Relaxed structures: Sr4GaSi3

A uniaxial stress strained Sr4GaSi3 along [001]. Positive strain is tensile. Indices refer to the conventional cell of the ordered crystal (Pmm2). The atoms and the rest of the lattice relaxed, so that the only stress is the imposed one.

Sr4GaSi3 (Pmm2), relaxed in r2SCAN (VASP):
{"group": "Pmm2", "cell": {"a": 4.146, "b": 4.79, "c": 11.511}, "sites": [["Ga", "1a", 0, 0, 0.6974], ["Si", "1b", 0, 0.5, 0.1979], ["Si", "1c", 0.5, 0, 0.5684], ["Si", "1d", 0.5, 0.5, 0.0746], ["Sr", "1a", 0, 0, 0.9997], ["Sr", "1b", 0, 0.5, 0.4939], ["Sr", "1c", 0.5, 0, 0.2734], ["Sr", "1d", 0.5, 0.5, 0.7745]]}

Sr4GaSi3 (Pmm2), relaxed in PBEsol (VASP):
{"group": "Pmm2", "cell": {"a": 4.103, "b": 4.715, "c": 11.441}, "sites": [["Ga", "1a", 0, 0, 0.6977], ["Si", "1b", 0, 0.5, 0.1982], ["Si", "1c", 0.5, 0, 0.5681], ["Si", "1d", 0.5, 0.5, 0.074], ["Sr", "1a", 0, 0, 0.9991], ["Sr", "1b", 0, 0.5, 0.4925], ["Sr", "1c", 0.5, 0, 0.2742], ["Sr", "1d", 0.5, 0.5, 0.7759]]}

Sr4GaSi3 (Pmm2), -1% uniaxial strain along [001], relaxed in r2SCAN (VASP):
{"group": "Pmm2", "cell": {"a": 4.152, "b": 4.802, "c": 11.395}, "sites": [["Ga", "1a", 0, 0, 0.698], ["Si", "1b", 0, 0.5, 0.1982], ["Si", "1c", 0.5, 0, 0.568], ["Si", "1d", 0.5, 0.5, 0.074], ["Sr", "1a", 0, 0, 0.9994], ["Sr", "1b", 0, 0.5, 0.4936], ["Sr", "1c", 0.5, 0, 0.2736], ["Sr", "1d", 0.5, 0.5, 0.7749]]}

Sr4GaSi3 (Pmm2), -1% uniaxial strain along [001], relaxed in PBEsol (VASP):
{"group": "Pmm2", "cell": {"a": 4.109, "b": 4.731, "c": 11.326}, "sites": [["Ga", "1a", 0, 0, 0.6984], ["Si", "1b", 0, 0.5, 0.1985], ["Si", "1c", 0.5, 0, 0.5677], ["Si", "1d", 0.5, 0.5, 0.0735], ["Sr", "1a", 0, 0, 0.999], ["Sr", "1b", 0, 0.5, 0.4926], ["Sr", "1c", 0.5, 0, 0.2742], ["Sr", "1d", 0.5, 0.5, 0.776]]}

Sr4GaSi3 (Pmm2), -0.5% uniaxial strain along [001], relaxed in r2SCAN (VASP):
{"group": "Pmm2", "cell": {"a": 4.149, "b": 4.796, "c": 11.453}, "sites": [["Ga", "1a", 0, 0, 0.6977], ["Si", "1b", 0, 0.5, 0.198], ["Si", "1c", 0.5, 0, 0.5682], ["Si", "1d", 0.5, 0.5, 0.0743], ["Sr", "1a", 0, 0, 0.9995], ["Sr", "1b", 0, 0.5, 0.4938], ["Sr", "1c", 0.5, 0, 0.2735], ["Sr", "1d", 0.5, 0.5, 0.7747]]}

Sr4GaSi3 (Pmm2), -0.5% uniaxial strain along [001], relaxed in PBEsol (VASP):
{"group": "Pmm2", "cell": {"a": 4.106, "b": 4.723, "c": 11.383}, "sites": [["Ga", "1a", 0, 0, 0.698], ["Si", "1b", 0, 0.5, 0.1984], ["Si", "1c", 0.5, 0, 0.5679], ["Si", "1d", 0.5, 0.5, 0.0737], ["Sr", "1a", 0, 0, 0.9991], ["Sr", "1b", 0, 0.5, 0.4926], ["Sr", "1c", 0.5, 0, 0.2742], ["Sr", "1d", 0.5, 0.5, 0.7759]]}

Sr4GaSi3 (Pmm2), +0.5% uniaxial strain along [001], relaxed in r2SCAN (VASP):
{"group": "Pmm2", "cell": {"a": 4.144, "b": 4.785, "c": 11.568}, "sites": [["Ga", "1a", 0, 0, 0.6972], ["Si", "1b", 0, 0.5, 0.1977], ["Si", "1c", 0.5, 0, 0.5686], ["Si", "1d", 0.5, 0.5, 0.0749], ["Sr", "1a", 0, 0, 0.9998], ["Sr", "1b", 0, 0.5, 0.494], ["Sr", "1c", 0.5, 0, 0.2733], ["Sr", "1d", 0.5, 0.5, 0.7743]]}

Sr4GaSi3 (Pmm2), +0.5% uniaxial strain along [001], relaxed in PBEsol (VASP):
{"group": "Pmm2", "cell": {"a": 4.1, "b": 4.707, "c": 11.498}, "sites": [["Ga", "1a", 0, 0, 0.6973], ["Si", "1b", 0, 0.5, 0.1981], ["Si", "1c", 0.5, 0, 0.5682], ["Si", "1d", 0.5, 0.5, 0.0743], ["Sr", "1a", 0, 0, 0.9992], ["Sr", "1b", 0, 0.5, 0.4925], ["Sr", "1c", 0.5, 0, 0.2743], ["Sr", "1d", 0.5, 0.5, 0.7758]]}

Sr4GaSi3 (Pmm2), +1% uniaxial strain along [001], relaxed in r2SCAN (VASP):
{"group": "Pmm2", "cell": {"a": 4.141, "b": 4.779, "c": 11.625}, "sites": [["Ga", "1a", 0, 0, 0.6968], ["Si", "1b", 0, 0.5, 0.1976], ["Si", "1c", 0.5, 0, 0.5688], ["Si", "1d", 0.5, 0.5, 0.0752], ["Sr", "1a", 0, 0, 0], ["Sr", "1b", 0, 0.5, 0.4941], ["Sr", "1c", 0.5, 0, 0.2732], ["Sr", "1d", 0.5, 0.5, 0.7741]]}

Sr4GaSi3 (Pmm2), +1% uniaxial strain along [001], relaxed in PBEsol (VASP):
{"group": "Pmm2", "cell": {"a": 4.097, "b": 4.699, "c": 11.555}, "sites": [["Ga", "1a", 0, 0, 0.6969], ["Si", "1b", 0, 0.5, 0.198], ["Si", "1c", 0.5, 0, 0.5684], ["Si", "1d", 0.5, 0.5, 0.0746], ["Sr", "1a", 0, 0, 0.9993], ["Sr", "1b", 0, 0.5, 0.4926], ["Sr", "1c", 0.5, 0, 0.2743], ["Sr", "1d", 0.5, 0.5, 0.7757]]}

Sr4GaSi3 (Pmm2), +1% uniaxial strain along [001], other dimensions held, relaxed in r2SCAN (VASP):
{"group": "Pmm2", "cell": {"a": 4.147, "b": 4.791, "c": 11.625}, "sites": [["Ga", "1a", 0, 0, 0.6968], ["Si", "1b", 0, 0.5, 0.1976], ["Si", "1c", 0.5, 0, 0.5687], ["Si", "1d", 0.5, 0.5, 0.0752], ["Sr", "1a", 0, 0, 0.0001], ["Sr", "1b", 0, 0.5, 0.4942], ["Sr", "1c", 0.5, 0, 0.2731], ["Sr", "1d", 0.5, 0.5, 0.774]]}

Sr4GaSi3 (Pmm2), +1% uniaxial strain along [001], other dimensions held, relaxed in PBEsol (VASP):
{"group": "Pmm2", "cell": {"a": 4.103, "b": 4.715, "c": 11.555}, "sites": [["Ga", "1a", 0, 0, 0.697], ["Si", "1b", 0, 0.5, 0.198], ["Si", "1c", 0.5, 0, 0.5684], ["Si", "1d", 0.5, 0.5, 0.0746], ["Sr", "1a", 0, 0, 0.9995], ["Sr", "1b", 0, 0.5, 0.4927], ["Sr", "1c", 0.5, 0, 0.2741], ["Sr", "1d", 0.5, 0.5, 0.7755]]}
